Trigonal SnSi3C6 from first principles

SnSi3C6 was built from GeSi3C6 (R3m; itself made from C by substitution) by replacing Ge by Sn.

How was it computed?
rev-vdW-DF2: plane-wave DFT (VASP), gave the structure

Computing times, on virtual CPUs of a shared server
Method | k-points | One run
rev-vdW-DF2 (VASP) | 14×14×14 | 3.3 min on 4 CPUs
One run is the wall time to compute the 10-atom cell from scratch, at fixed geometry with those k-points, plus any analysis of its bands, orbitals and charges, which differs between methods.

An atom moved by 1.0 Å as the cell relaxed, so its bonds may not be those that it was built with. A machine-learned potential finds that this structure, once disturbed, distorts and gains at least 340 meV per atom. The density of states is a broadened average over interpolated bands, and can be 20% or more from the value at the Fermi level itself. The formation energy's elemental references include diamond-cubic C.

Where are the atoms?
The crystal is trigonal (R3m). Its primitive cell in POSCAR format:
SnSi3C6
1.0
-1.387 2.4024 0
1.387 2.4024 0
-1.387 -0.8008 -16.3296
C Si Sn
6 3 1
Direct
0.5922 0.8156 0.2235
0.2572 0.4856 0.2284
0.8221 0.3558 0.5337
0.7928 0.4143 0.6215
0.4478 0.1044 0.6565
0.4172 0.1656 0.7483
0.0196 0.9609 0.9413
0.6424 0.7152 0.0728
0.0674 0.8652 0.7978
0.1913 0.6174 0.4261

What is known of its stability?
In rev-vdW-DF2 it is unstable against its elements.

What does the calculation predict?
Property | rev-vdW-DF2
Formation energy (eV/atom) | 0.879
Volume per atom (Å³) | 10.88
Density of states at E_F (states/eV per atom) | 0.21

It has no band gap in rev-vdW-DF2, and the states at the Fermi level are mainly C p and Si p. The tight-binding model GFN1-xTB has no result, as it relaxes the crystal to another structure.